Relaxed structures: Pb2SnS2Se

In Pb2SnS2Se, one S atom in 8 (site 4 of 4) was replaced by P, As or Br. All runs used one cell of 24 atoms, in which the atoms and the lattice relaxed.

Pb2SnS2Se (Pm), relaxed in r2SCAN (our DFT code):
{"group": "Pm", "cell": {"a": 6.057, "b": 5.996, "c": 9.451, "beta": 107.04}, "sites": [["Pb", "1a", 0.3496, 0, 0.6728], ["Pb", "1a", 0.9975, 0, 0.9949], ["Pb", "1b", 0.1877, 0.5, 0.342], ["Pb", "1b", 0.8468, 0.5, 0.6708], ["S", "1a", 0.8219, 0, 0.6548], ["S", "1b", 0.3188, 0.5, 0.6544], ["S", "1b", 0.6716, 0.5, 0.3241], ["S", "1b", 0.9504, 0.5, 0.9906], ["Se", "1a", 0.1375, 0, 0.3272], ["Se", "1a", 0.4979, 0, 0.0028], ["Sn", "1a", 0.6871, 0, 0.345], ["Sn", "1b", 0.5333, 0.5, 0.0205]]}

Pb2SnS2Se (Pm), relaxed in vdW-DF3-opt2 (Quantum ESPRESSO):
{"group": "Pm", "cell": {"a": 5.999, "b": 5.979, "c": 9.44, "beta": 108.2}, "sites": [["Pb", "1a", 0.3404, 0, 0.6695], ["Pb", "1a", 0.9964, 0, 0.9917], ["Pb", "1b", 0.1803, 0.5, 0.3375], ["Pb", "1b", 0.8415, 0.5, 0.6672], ["S", "1a", 0.8265, 0, 0.6584], ["S", "1b", 0.3284, 0.5, 0.6661], ["S", "1b", 0.6641, 0.5, 0.3274], ["S", "1b", 0.9693, 0.5, 0.9963], ["Se", "1a", 0.1543, 0, 0.3296], ["Se", "1a", 0.4981, 0, 0.006], ["Sn", "1a", 0.6765, 0, 0.3416], ["Sn", "1b", 0.5242, 0.5, 0.0086]]}

Pb2SnS2Se (Pm), relaxed in r2SCAN+SOC (our DFT code):
{"group": "Pm", "cell": {"a": 6.054, "b": 5.986, "c": 9.429, "beta": 106.65}, "sites": [["Pb", "1a", 0.0017, 0, 0.9979], ["Pb", "1a", 0.3534, 0, 0.6746], ["Pb", "1b", 0.1919, 0.5, 0.3447], ["Pb", "1b", 0.8508, 0.5, 0.6723], ["S", "1a", 0.8161, 0, 0.6497], ["S", "1b", 0.3144, 0.5, 0.6558], ["S", "1b", 0.666, 0.5, 0.3225], ["S", "1b", 0.9521, 0.5, 0.9901], ["Se", "1a", 0.1362, 0, 0.325], ["Se", "1a", 0.4956, 0, 0.9999], ["Sn", "1a", 0.6872, 0, 0.347], ["Sn", "1b", 0.5347, 0.5, 0.0204]]}

Pb2SnS2Se (Pm), relaxed in HSE06 (our DFT code):
{"group": "Pm", "cell": {"a": 6.047, "b": 5.995, "c": 9.451, "beta": 107.13}, "sites": [["Pb", "1a", 0.3491, 0, 0.6724], ["Pb", "1a", 0.9966, 0, 0.9951], ["Pb", "1b", 0.1842, 0.5, 0.3423], ["Pb", "1b", 0.8453, 0.5, 0.6702], ["S", "1a", 0.8208, 0, 0.6554], ["S", "1b", 0.3197, 0.5, 0.6545], ["S", "1b", 0.6731, 0.5, 0.3248], ["S", "1b", 0.9507, 0.5, 0.9906], ["Se", "1a", 0.14, 0, 0.3275], ["Se", "1a", 0.5002, 0, 0.0029], ["Sn", "1a", 0.6867, 0, 0.3443], ["Sn", "1b", 0.5335, 0.5, 0.0198]]}

Pb2SnS2Se (Pm), relaxed in LDA (CP2K):
{"group": "Pm", "cell": {"a": 5.849, "b": 5.839, "c": 9.225, "beta": 108.25}, "sites": [["Pb", "1a", 0.3278, 0, 0.6677], ["Pb", "1a", 0.9946, 0, 0.9898], ["Pb", "1b", 0.1561, 0.5, 0.3314], ["Pb", "1b", 0.8219, 0.5, 0.6619], ["S", "1a", 0.8324, 0, 0.661], ["S", "1b", 0.0225, 0.5, 0.0012], ["S", "1b", 0.3419, 0.5, 0.6748], ["S", "1b", 0.67, 0.5, 0.3329], ["Se", "1a", 0.1728, 0, 0.3323], ["Se", "1a", 0.5108, 0, 0.0082], ["Sn", "1a", 0.6672, 0, 0.3402], ["Sn", "1b", 0.482, 0.5, 0.9986]]}

P substituting for S (site 4 of 4) in Pb2SnS2Se (Pm), 1 in 8, relaxed in r2SCAN (our DFT code):
24
Lattice="5.9568 6.0274 0.0033 -5.9568 6.0274 0.0033 0 -3.0086 8.9994" pbc="T T T"
S -2.978 6.302 0.027
Se -0.01 3.051 0.074
Sn -2.978 8.918 0.107
Se 0.01 9.079 0.077
S 2.978 3.037 2.847
Pb 2.978 5.943 2.822
Se -0.003 0.156 2.99
Pb -2.978 5.953 2.962
Se 0.003 6.183 2.993
S -2.978 3.036 3.06
Sn -0.048 2.968 3.08
Sn 0.048 8.996 3.083
S 0 3.052 5.917
S 0 9.08 5.92
Pb 0.014 -0.053 6.02
Pb -2.978 2.958 6.03
Pb -0.014 5.974 6.023
S -2.978 6.068 6.027
Pb 2.978 2.907 6.061
S 2.978 6.069 6.247
Pb 0.05 3.011 8.907
Pb 5.907 3.011 8.907
Sn 2.978 5.759 8.926
P 2.978 3.126 8.966

P substituting for S (site 4 of 4) in Pb2SnS2Se (Pm), 1 in 8, relaxed in PBEsol (our DFT code):
24
Lattice="5.9063 5.8977 0.0236 -5.9063 5.8977 0.0236 0 -2.9135 8.8614" pbc="T T T"
S -2.953 6.066 0.03
Se -0.005 2.956 0.104
Sn -2.953 8.827 0.059
Se 0.005 8.854 0.128
S 2.953 2.97 2.865
Pb -2.953 5.893 2.905
Pb 2.953 5.879 2.853
Se 0 0.062 2.955
S -2.953 2.971 2.983
Sn -0.019 2.962 3.039
Se 0 5.959 2.979
Sn 0.019 8.86 3.062
S 0.001 2.964 5.844
Pb 0.007 0.009 5.937
Pb -2.953 2.952 5.934
S -0.001 8.862 5.867
Pb 2.953 2.942 5.957
S -2.953 5.933 6.024
Pb -0.007 5.906 5.961
S 2.953 5.932 6.141
Pb 0.04 2.975 8.784
Pb -0.04 8.872 8.807
P 2.953 3.029 8.868
Sn 2.953 5.742 8.864

P substituting for S (site 4 of 4) in Pb2SnS2Se (Pm), 1 in 8, relaxed in vdW-DF3-opt2 (Quantum ESPRESSO):
24
Lattice="5.9628 5.9589 0.023 -5.9628 5.9589 0.023 0 -2.945 8.9469" pbc="T T T"
S -2.981 6.135 0.032
Se -0.01 2.992 0.097
Sn -2.981 8.898 0.064
Se 0.01 8.951 0.12
S 2.981 3.004 2.904
Pb -2.981 5.944 2.94
Pb 2.981 5.933 2.88
Se 0 0.07 2.984
S -2.981 3.006 3.024
Se 0 6.029 3.007
Sn -0.02 2.988 3.07
Sn 0.02 8.947 3.093
S 0.001 2.997 5.909
S -0.001 8.956 5.932
Pb 0.01 0.006 5.991
Pb -2.981 2.977 5.988
Pb 2.981 2.962 6.011
Pb -0.01 5.964 6.014
S -2.981 5.995 6.062
S 2.981 5.995 6.189
Pb 0.042 3.003 8.87
Sn 2.981 5.797 8.934
Pb -0.042 8.962 8.893
P 2.981 3.08 8.953

P substituting for S (site 4 of 4) in Pb2SnS2Se (Pm), 1 in 8, relaxed in r2SCAN+SOC (our DFT code):
24
Lattice="5.9462 6.0342 0.0082 -5.9462 6.0342 0.0082 0 -3.0047 8.9831" pbc="T T T"
S -2.973 6.308 0.041
Se -0.01 3.064 0.074
Sn -2.973 8.914 0.1
Se 0.01 9.098 0.082
S 2.973 3.064 2.84
Pb 2.973 5.927 2.801
Se -0.003 0.175 2.987
Pb -2.973 5.937 2.956
Se 0.003 6.21 2.995
Sn -0.041 2.975 3.084
S -2.973 3.063 3.064
Sn 0.041 9.01 3.092
S 0.001 3.081 5.901
S -0.001 9.115 5.909
Pb 0.012 -0.079 6.01
Pb -2.973 2.93 6.023
Pb -0.012 5.955 6.018
Pb 2.973 2.879 6.052
S -2.973 6.104 6.051
S 2.973 6.11 6.255
Pb 0.059 3.009 8.898
Pb 5.887 3.009 8.898
P 2.973 3.153 8.948
Sn 2.973 5.79 8.922

P substituting for S (site 4 of 4) in Pb2SnS2Se (Pm), 1 in 8, relaxed in HSE06 (our DFT code):
24
Lattice="5.9545 6.0091 0.0031 -5.9545 6.0091 0.0031 0 -2.9997 8.9964" pbc="T T T"
S -2.977 6.284 0.026
Se -0.009 3.041 0.073
Sn -2.977 8.904 0.118
Se 0.009 9.05 0.076
S 2.977 3.027 2.84
Pb 2.977 5.933 2.82
Se -0.003 0.14 2.989
Pb -2.977 5.943 2.951
Se 0.003 6.149 2.992
S -2.977 3.023 3.055
Sn -0.052 2.963 3.075
Sn 0.052 8.972 3.078
S 0 3.043 5.923
S 0 9.052 5.926
Pb 0.016 -0.048 6.017
Pb -2.977 2.966 6.021
S -2.977 6.04 6.032
Pb -0.016 5.962 6.02
Pb 2.977 2.904 6.063
S 2.977 6.035 6.249
Pb 0.047 3.012 8.907
Pb 5.907 3.012 8.907
Sn 2.977 5.732 8.912
P 2.977 3.09 8.964

P substituting for S (site 4 of 4) in Pb2SnS2Se (Pm), 1 in 8, relaxed in LDA (CP2K):
24
Lattice="5.8293 5.8131 0.0284 -5.8293 5.8131 0.0284 0 -2.864 8.7362" pbc="T T T"
S -2.915 5.933 0.041
Sn -2.915 8.692 0.05
Se -0.005 2.921 0.096
Se 0.005 8.734 0.124
S 2.915 2.939 2.845
Pb 2.915 5.793 2.811
Se 0 0.061 2.92
Pb -2.915 5.8 2.872
Se 0 5.874 2.948
S -2.915 2.939 2.955
Sn -0.008 2.921 2.998
Sn 0.008 8.735 3.026
S 0.002 2.931 5.784
S -0.002 8.745 5.813
Pb 0.005 0.014 5.851
Pb -2.915 2.907 5.85
Pb 2.915 2.899 5.88
Pb -0.005 5.827 5.879
S -2.915 5.859 5.936
S 2.915 5.861 6.038
Pb 0.049 2.941 8.669
Pb 5.781 2.941 8.669
P 2.915 2.995 8.749
Sn 2.915 5.698 8.741

As substituting for S (site 4 of 4) in Pb2SnS2Se (Pm), 1 in 8, relaxed in r2SCAN (our DFT code):
24
Lattice="6.0069 5.9679 0.0082 -6.0069 5.9679 0.0082 0 -2.9717 9.0208" pbc="T T T"
S -3.003 5.702 0.012
Se -0.011 3.007 0.089
Sn 3.003 3.086 0.149
Se 0.011 8.975 0.097
S 3.003 2.993 2.859
Pb 3.003 5.954 2.939
Se -0.001 0.076 3.001
Pb -3.003 5.949 2.991
Se 0.001 6.044 3.009
S -3.003 2.981 3.068
Sn -0.064 2.969 3.089
Sn 0.064 8.937 3.098
S -0.003 2.997 5.916
S 0.003 8.964 5.924
Pb 0.035 0.02 6.047
Pb -3.003 3.026 6.017
Pb 3.003 2.988 6.042
S -3.003 5.98 5.987
Pb -0.035 5.988 6.055
S 3.003 5.978 6.24
Sn -3.003 0.049 8.936
Pb 0.005 3.012 8.932
Pb -0.005 8.98 8.94
As 3.003 2.915 9.012

As substituting for S (site 4 of 4) in Pb2SnS2Se (Pm), 1 in 8, relaxed in PBEsol (our DFT code):
24
Lattice="5.9374 5.8802 0.0096 -5.9374 5.8802 0.0096 0 -2.9257 8.8899" pbc="T T T"
S -2.969 5.808 0.021
Se 0 2.946 0.099
Sn 2.969 2.974 0.056
Se 0 8.826 0.109
S 2.969 2.935 2.846
Pb -2.969 5.881 2.943
Pb 2.969 5.878 2.93
Se 0.002 0.025 2.955
S -2.969 2.938 2.974
Sn -0.02 2.947 3.035
Se -0.002 5.905 2.965
Sn 0.02 8.827 3.044
S -0.003 2.949 5.84
S 0.003 8.829 5.849
Pb -2.969 2.965 5.921
Pb 2.969 2.955 5.929
Pb 0.013 0.013 5.956
S -2.969 5.889 5.992
Pb -0.013 5.893 5.966
S 2.969 5.897 6.125
Pb 0.006 2.958 8.791
Pb -0.006 8.838 8.8
As 2.969 2.928 8.892
Sn 2.969 5.892 8.881

As substituting for S (site 4 of 4) in Pb2SnS2Se (Pm), 1 in 8, relaxed in vdW-DF3-opt2 (Quantum ESPRESSO):
24
Lattice="5.9939 5.9391 0.0085 -5.9939 5.9391 0.0085 0 -2.9569 8.977" pbc="T T T"
S -2.997 5.849 0.018
Se 0.001 2.975 0.092
Sn 2.997 3.011 0.068
Se -0.001 8.914 0.1
S 2.997 2.964 2.876
Se 0.002 0.02 2.985
S -2.997 2.968 3.014
Pb -2.997 5.935 2.976
Pb 2.997 5.936 2.96
Se -0.002 5.96 2.994
Sn -0.024 2.975 3.066
Sn 0.024 8.915 3.074
S -0.004 2.977 5.907
S 0.004 8.916 5.915
Pb 0.016 0.016 6.011
Pb -2.997 2.998 5.978
Pb 2.997 2.984 5.988
S -2.997 5.948 6.032
Pb -0.016 5.955 6.019
S 2.997 5.956 6.172
Pb 0.005 2.987 8.877
Pb -0.005 8.926 8.885
As 2.997 2.951 8.977
Sn 2.997 5.961 8.953

As substituting for S (site 4 of 4) in Pb2SnS2Se (Pm), 1 in 8, relaxed in r2SCAN+SOC (our DFT code):
24
Lattice="5.9961 5.9606 0.0073 -5.9961 5.9606 0.0073 0 -2.9695 9.0052" pbc="T T T"
S -2.998 5.71 0.018
Se -0.008 3 0.08
Sn 2.998 3.077 0.135
Se 0.008 8.961 0.088
S 2.998 2.99 2.847
Pb 2.998 5.942 2.925
Se -0.001 0.067 2.99
Pb -2.998 5.939 2.982
Se 0.001 6.027 2.997
S -2.998 2.981 3.061
Sn -0.054 2.965 3.094
Sn 0.054 8.926 3.101
S -0.003 2.992 5.887
S 0.003 8.953 5.895
Pb 0.035 0.017 6.04
Pb -2.998 3.024 5.997
Pb 2.998 2.989 6.045
S -2.998 5.966 5.998
Pb -0.035 5.978 6.047
S 2.998 5.968 6.239
Sn -2.998 0.063 8.925
Pb 0.012 3.006 8.92
Pb -0.012 8.966 8.928
As 2.998 2.913 8.998

As substituting for S (site 4 of 4) in Pb2SnS2Se (Pm), 1 in 8, relaxed in HSE06 (our DFT code):
24
Lattice="5.976 6.0083 0.0204 -5.976 6.0083 0.0204 0 -2.9734 9.0032" pbc="T T T"
As 2.988 5.972 0.024
Se -0.002 2.967 0.07
Se 0.002 8.976 0.09
Sn 2.988 3.229 0.187
S 2.988 3.001 2.841
Se 0 -0.13 2.985
S -2.988 2.998 3.032
Se 0 5.878 3.006
Pb -2.988 6.062 2.993
Pb 2.988 6.103 2.965
Sn -0.048 3.062 3.095
Sn 0.048 9.07 3.116
S -0.002 2.997 5.92
S 0.002 9.005 5.94
Pb 0.043 0.072 6.035
Pb -2.988 3.11 6.02
S -2.988 6 5.978
Pb 2.988 3.1 6.082
Pb -0.043 6.081 6.056
S 2.988 6.001 6.252
Sn -2.988 0.13 8.942
Pb 0.002 3.029 8.939
S -2.988 2.769 9
Pb -0.002 9.037 8.96

As substituting for S (site 4 of 4) in Pb2SnS2Se (Pm), 1 in 8, relaxed in LDA (CP2K):
24
Lattice="5.8548 5.8057 0.0141 -5.8548 5.8057 0.0141 0 -2.8817 8.765" pbc="T T T"
Sn 2.927 2.923 0.039
S -2.927 5.784 0.025
Se 0.003 2.904 0.085
Se -0.003 8.709 0.1
S 2.927 2.903 2.822
Se 0.002 0.022 2.919
S -2.927 2.909 2.947
Pb -2.927 5.806 2.906
Se -0.002 5.827 2.933
Pb 2.927 5.806 2.883
Sn -0.012 2.911 2.998
Sn 0.012 8.716 3.013
Pb -2.927 2.929 5.844
S -0.002 2.91 5.781
S 0.002 8.716 5.795
Pb 0.009 0.016 5.868
Pb 2.927 2.921 5.861
S -2.927 5.819 5.905
Pb -0.009 5.821 5.882
S 2.927 5.829 6.02
Pb 0.015 2.922 8.682
Pb -0.015 8.728 8.696
As 2.927 2.913 8.771
Sn 2.927 5.817 8.756

Br substituting for S (site 4 of 4) in Pb2SnS2Se (Pm), 1 in 8, relaxed in r2SCAN (our DFT code):
24
Lattice="6.0415 6.0691 0.0318 -6.0415 6.0691 0.0318 0 -2.9866 9.0497" pbc="T T T"
Se -0.002 3.053 0.08
Se 0.002 9.122 0.112
Sn -3.021 3.227 0.198
Sn -3.021 8.892 0.204
S -3.021 3.026 2.948
S 3.021 2.994 2.947
Se -0.002 0.182 2.998
Se 0.002 6.251 3.03
Sn -0.02 2.989 3.088
Sn 0.02 9.058 3.119
Pb -3.021 6.036 3.201
Pb 3.021 6.055 3.264
Pb 3.021 2.98 5.847
Pb -3.021 3.012 5.996
S -0.003 3.007 6.001
S -3.021 6.167 6.039
S 0.003 9.076 6.033
Pb 0.002 0.023 6.069
Pb -0.002 6.092 6.1
S 3.021 6.18 6.051
Pb -5.908 3.074 8.982
S -3.021 3.117 9.041
Pb -0.133 3.074 8.982
Br 3.021 3.132 9.029

Br substituting for S (site 4 of 4) in Pb2SnS2Se (Pm), 1 in 8, relaxed in PBEsol (our DFT code):
24
Lattice="5.9621 5.9635 0.0563 -5.9621 5.9635 0.0563 0 -2.8974 8.9057" pbc="T T T"
Se 0.001 2.982 0.087
Sn -2.981 3.155 0.085
Br 2.981 5.962 0.063
Sn -2.981 8.76 0.111
Se -0.001 8.945 0.143
Se -0.003 0.016 2.944
S -2.981 3.018 2.96
S 2.981 3.009 2.953
Se 0.003 5.979 3
Sn -0.01 3.022 3.058
Pb -2.981 5.98 3.137
Sn 0.01 8.986 3.114
Pb 2.981 5.999 3.256
Pb 2.981 3.028 5.783
S -0.002 3.035 5.91
Pb -2.981 3.053 5.882
Pb 0.008 0.065 5.968
Pb -0.008 6.028 6.024
S 0.002 8.998 5.966
S -2.981 6.018 6.086
S 2.981 6.027 6.104
Pb -5.833 3.061 8.86
Pb -0.129 3.061 8.86
S -2.981 3.063 8.959

Br substituting for S (site 4 of 4) in Pb2SnS2Se (Pm), 1 in 8, relaxed in vdW-DF3-opt2 (Quantum ESPRESSO):
24
Lattice="6.0206 6.0206 0.0429 -6.0206 6.0206 0.0429 0 -2.946 8.9979" pbc="T T T"
Br 3.01 6.031 0.045
Se 0 3.011 0.072
Sn -3.01 3.188 0.093
Sn -3.01 8.853 0.085
Se 0 9.031 0.115
Se -0.003 0.037 2.974
S -3.01 3.029 2.989
S 3.01 3.019 2.983
Se 0.003 6.058 3.017
Sn -0.008 3.027 3.081
Sn 0.008 9.048 3.124
Pb -3.01 6.029 3.152
Pb 3.01 6.047 3.269
Pb 3.01 3.036 5.832
Pb -3.01 3.062 5.936
Pb 0.006 0.04 6.025
S -0.002 3.051 5.967
S 0.002 9.071 6.01
S -3.01 6.065 6.117
Pb -0.006 6.061 6.068
S 3.01 6.072 6.129
Pb -5.89 3.07 8.944
Pb -0.13 3.07 8.944
S -3.01 3.083 9.035

Br substituting for S (site 4 of 4) in Pb2SnS2Se (Pm), 1 in 8, relaxed in r2SCAN+SOC (our DFT code):
24
Lattice="6.0364 6.0659 0.027 -6.0364 6.0659 0.027 0 -2.9925 9.0781" pbc="T T T"
Se -0.005 3.074 0.019
Se 0.005 9.14 0.046
Sn -3.018 3.223 0.236
Sn -3.018 8.888 0.222
S -3.018 3.017 2.929
S 3.018 2.976 2.937
Se 0.001 0.144 2.96
Se -0.001 6.21 2.987
Sn -0.019 2.97 3.155
Pb -3.018 6.012 3.243
Sn 0.019 9.036 3.182
Pb 3.018 6.033 3.283
Pb 3.018 2.945 5.864
S -0.004 2.991 5.906
S 0.004 9.057 5.933
Pb -3.018 2.983 6.046
S -3.018 6.179 6.045
S 3.018 6.199 6.048
Pb -0.005 0.01 6.12
Pb 0.005 6.076 6.147
Br 3.018 3.183 9.039
Pb -5.903 3.087 9.089
Pb -0.133 3.087 9.089
S -3.018 3.152 9.061

Br substituting for S (site 4 of 4) in Pb2SnS2Se (Pm), 1 in 8, relaxed in HSE06 (our DFT code):
24
Lattice="6.0333 6.0518 -0.0196 -6.0333 6.0518 -0.0196 0 -3.055 9.0783" pbc="T T T"
Se -0.002 3.038 0.046
Se 0.002 9.09 0.027
Sn -3.017 8.873 0.114
Sn -3.017 3.209 0.165
S -3.017 3.008 2.924
S 3.017 2.974 2.931
Se -0.001 0.117 2.993
Se 0.001 6.169 2.973
Sn -0.015 2.95 3.084
Pb -3.017 6.004 3.142
Sn 0.015 9.002 3.064
Pb 3.017 6.027 3.209
Pb 3.017 2.923 5.827
S 0.004 9.044 5.945
Pb -3.017 2.959 5.967
S -0.004 2.992 5.964
S -3.017 6.087 5.991
S 3.017 6.102 6
Pb 0.001 -0.04 6.072
Pb -0.001 6.012 6.052
Pb -5.902 2.989 8.973
S -3.017 3.028 9.018
Pb -0.131 2.989 8.973
Br 3.017 3.037 9.014

Br substituting for S (site 4 of 4) in Pb2SnS2Se (Pm), 1 in 8, relaxed in LDA (CP2K):
24
Lattice="5.883 5.8847 0.065 -5.883 5.8847 0.065 0 -2.845 8.7864" pbc="T T T"
Se 0 2.946 0.08
Sn -2.942 3.105 0.082
Br 2.942 5.891 0.075
Sn -2.942 8.653 0.108
Se 0 8.83 0.145
Se -0.002 0.027 2.907
S -2.942 2.985 2.933
S 2.942 2.976 2.936
Sn -0.008 2.979 3.024
Se 0.002 5.911 2.972
Pb -2.942 5.904 3.106
Sn 0.008 8.864 3.089
Pb 2.942 5.919 3.222
Pb 2.942 3.003 5.721
Pb -2.942 3.023 5.818
Pb 0.006 0.073 5.889
S -0.002 3 5.851
S 0.002 8.885 5.916
S -2.942 5.943 6.01
Pb -0.006 5.958 5.954
S 2.942 5.951 6.022
Pb -5.751 3.034 8.755
S -2.942 3.044 8.844
Pb -0.132 3.034 8.755
